CuPbF6 (P3)

CuPbF6 was modelled from CuPbF6 (R-3) by rearranging the Cu and Pb atoms into a pattern of space group P3.

How was it computed?
VASP relaxed the cell in r2SCAN, with PBE PAW potentials (F, Cu, Pb_d), a 520 eV cutoff, Gaussian smearing of 0.1 eV. A copy was also relaxed with PBEsol (VASP) and the machine-learned potential SevenNet-0.

Computing times, on virtual CPUs of a shared Intel Xeon server
Method | k-points | One run
r2SCAN (VASP) | 7×7×2 | not given
PBEsol (VASP) | 7×7×2 | not given
SevenNet-0 | n/a | under 1 s on 1 CPU
PBEsol+DMFT (w2dynamics) | 8×8×2 | 16 min on 16 CPUs
One run is the wall time to compute the 24-atom cell from scratch, at fixed geometry with those k-points, plus any analysis of its bands, orbitals and charges, which differs between methods. DMFT's k-points and times are for primitive cells, which can have fewer atoms, and one run covers its bands and all the iterations of its loop.

r2SCAN tends to overstate a metal's moments. r2SCAN often misses the gap of magnetic compounds like this one. The spins were started parallel, and another order may lie lower.

Where are the atoms?
data_CuPbF6
_symmetry_space_group_name_H-M 'P3'
_symmetry_Int_Tables_number 143
_cell_length_a 5.152
_cell_length_b 5.152
_cell_length_c 14.381
_cell_angle_alpha 90
_cell_angle_beta 90
_cell_angle_gamma 120
loop_
_atom_site_label
_atom_site_fract_x
_atom_site_fract_y
_atom_site_fract_z
F1 0.0187 0.3185 0.5882
F2 0.3337 0.0374 0.91
F3 0.0084 0.3563 0.2378
F4 0.3002 0.2986 0.4289
F5 0.6482 0.0202 0.7555
F6 0.299 0.308 0.065
Cu1 0 0 0.5089
Cu2 0.6667 0.3333 0.8407
Pb1 0.3333 0.6667 0.1425
Cu3 0 0 0.978
Pb2 0.6667 0.3333 0.3436
Pb3 0.3333 0.6667 0.6743

What does the calculation predict?
Formation energy (eV/atom): r2SCAN gives −1.957, SevenNet-0 gives −1.732
Spin moment per atom (μB): r2SCAN gives 0.16, PBEsol gives 0.03
Volume per atom (Å³): r2SCAN gives 13.77, SevenNet-0 gives 16.07
Bulk modulus (GPa): SevenNet-0 gives 18

It has no band gap in r2SCAN, and the states at the Fermi level are mainly Cu d and F p. Dynamical mean-field theory (PBEsol+DMFT in w2dynamics; U = 9.4 eV and J = 0.98 eV on Cu d; a static U of 12 eV on F p) describes the paramagnet at 600 K. Such results depend on U and J, and a gap is typically 0.6 eV off. The paramagnet is an insulator, whose states are 64% Cu d just below the gap and 11% just above. It has a gap of about 0.7 eV and unscreened d moments of up to 0.9 μB.

What is known of its stability?
At 0 K, SevenNet-0 finds no imaginary vibration at the zone centre. In r2SCAN another ordering, of space group R-3, lies 20 meV/atom lower.